Relaxed structures: TiMoC

In TiMoC, one C atom in 9 was replaced by B, N or S. All runs used one cell of 27 atoms, in which the atoms and the lattice relaxed.

B substituting for C in TiMoC (P3m1), 1 in 9, relaxed in PBE (VASP):
{"group": "R3m", "cell": {"a": 9.06, "c": 14.489}, "sites": [["B", "3a", 0, 0, 0.0009], ["C", "3a", 0, 0, 0.3343], ["C", "3a", 0, 0, 0.6652], ["C", "18c", 0.0001, 0.3334, 0.333], ["Mo", "9b", 0.2205, 0.4409, 0.752], ["Mo", "9b", 0.2213, 0.1106, 0.7498], ["Mo", "9b", 0.2214, 0.4427, 0.0843], ["Ti", "9b", 0.1066, 0.5533, 0.5807], ["Ti", "9b", 0.1103, 0.5552, 0.2496], ["Ti", "9b", 0.1106, 0.2211, 0.2507]]}

N substituting for C in TiMoC (P3m1), 1 in 9, relaxed in PBE (VASP):
{"group": "R3m", "cell": {"a": 9.044, "c": 14.425}, "sites": [["C", "3a", 0, 0, 0.3325], ["C", "3a", 0, 0, 0.6668], ["C", "18c", 0.0001, 0.3334, 0.6663], ["Mo", "9b", 0.2214, 0.1107, 0.0837], ["Mo", "9b", 0.2216, 0.1108, 0.4171], ["Mo", "9b", 0.2221, 0.4442, 0.4177], ["N", "3a", 0, 0, 0.9964], ["Ti", "9b", 0.1107, 0.5554, 0.9165], ["Ti", "9b", 0.1109, 0.2217, 0.5834], ["Ti", "9b", 0.111, 0.2219, 0.917]]}

S substituting for C in TiMoC (P3m1), 1 in 9, relaxed in PBE (VASP):
{"group": "R3m", "cell": {"a": 9.175, "c": 14.474}, "sites": [["C", "3a", 0, 0, 0.3324], ["C", "3a", 0, 0, 0.6654], ["C", "18c", 0.0005, 0.3359, 0.0001], ["Mo", "9b", 0.2132, 0.4265, 0.7538], ["Mo", "9b", 0.2198, 0.1099, 0.4161], ["Mo", "9b", 0.2205, 0.1102, 0.7496], ["S", "3a", 0, 0, 0.9996], ["Ti", "9b", 0.095, 0.5475, 0.5799], ["Ti", "9b", 0.1105, 0.5553, 0.9182], ["Ti", "9b", 0.1107, 0.2214, 0.583]]}
